Crystal record: V4Fe4Ga7 (I4/mmm)

The starting structure is that of Co4Ti4Ge7 (I4/mmm), with Co replaced by Fe, Ge replaced by Ga, and Ti replaced by V.

VASP relaxed the atoms and the lattice in PBE, with PBE PAW potentials (V_pv, Fe_pv, Ga_d), a 520 eV cutoff, Gaussian smearing of 0.1 eV and 6×6×6 k-points along the computed cell's own vectors. The spins are collinear and spin–orbit coupling is left out, so no moment has an orbital part. An atom's moment is the part within a sphere round it, so the atoms' moments needn't add up to the cell's. In a test, such moments on V to Ni lay typically 0.2 to 0.4 μB from measured ordered moments. In a test, a search of spin orders like the one below ended with antiparallel spins for three in four known antiferromagnets, and with parallel ones for seven in eight ferromagnets.

Computing times, on virtual CPUs of a shared Intel Xeon server
Method | k-points | Work | Runs | Total CPU time
PBE (VASP) | 6×6×6 | 1 cell of 30 atoms, relaxed | 4 | 19 h
A total includes any relaxation, mostly from another method's geometry, and further runs for band edges, spin states, other properties or references, whose cells and meshes can differ.

A machine-learned potential finds that the relaxed structure, once disturbed, distorts and gains about 15 meV per atom or more. The PBE formation energy is against the pure elements, each relaxed by the same method, and has no fitted corrections. In a test on known compounds, such values lay typically 0.05 eV per atom from measured enthalpies, and over 0.18 in one case of ten. It doesn't show whether the crystal is stable against other compounds.

Net spin moment of the 30-atom cell: PBE gives 13.01 μB
Formation energy: PBE gives −0.094 eV/atom
Volume: PBE gives 13.85 Å³ per atom

In PBE the state given has antiparallel spins that don't cancel, and no gap or one of under 0.1 eV. Its spins started with sizes of 2.5 μB on V and 3 μB on Fe. The crystal was first relaxed from a start with parallel spins, and two other patterns of signs were then tried at that geometry. The first state is the one given. The nearest other had antiparallel spins that cancel, and lay 42 meV per atom of Fe above it. An order that wasn't tried may lie lower. The relaxation kept the symmetry of the atoms and their starting spins. Any distortions of under 0.02 Å were then averaged out.

The crystal is tetragonal (I4/mmm). Its 30-atom cell in extended XYZ format, in Å:
30
Lattice="0 0 -4.9438 6.4816 -6.4816 -2.4719 -6.4816 -6.4816 2.4719" pbc="T T T"
V -4.754 -4.754 -2.472
V -1.728 -1.728 0
V 4.754 -4.754 -2.472
V 1.728 -1.728 -4.944
V 0 -10.58 -2.472
V 0 -2.383 -2.472
V 4.099 -6.482 -4.944
V -4.099 -6.482 0
Fe 2.029 -4.452 -3.708
Fe -2.029 -8.511 -3.708
Fe -2.029 -4.452 -3.708
Fe 2.029 -8.511 -3.708
Fe -2.029 -4.452 -1.236
Fe 2.029 -8.511 -1.236
Fe 2.029 -4.452 -1.236
Fe -2.029 -8.511 -1.236
Ga -2.473 -2.473 -2.472
Ga -4.008 -4.008 0
Ga 2.473 -2.473 -2.472
Ga 4.008 -4.008 -4.944
Ga 0 -9.321 0
Ga 0 -3.642 0
Ga 2.84 -6.482 -2.472
Ga -2.84 -6.482 -2.472
Ga 0 -7.871 -2.472
Ga 0 -5.092 -2.472
Ga 1.389 -6.482 -4.944
Ga -1.389 -6.482 0
Ga 0 0 -1.23
Ga 0 0 -3.714

Spin moments in μB, in the same order of atoms:
PBE: −0.26 −0.26 −0.26 −0.26 0.22 0.22 0.22 0.22 1.76 1.76 1.76 1.76 1.76 1.76 1.76 1.76 −0.05 −0.05 −0.05 −0.05 −0.05 −0.05 −0.05 −0.05 −0.06 −0.06 −0.06 −0.06 0.00 0.00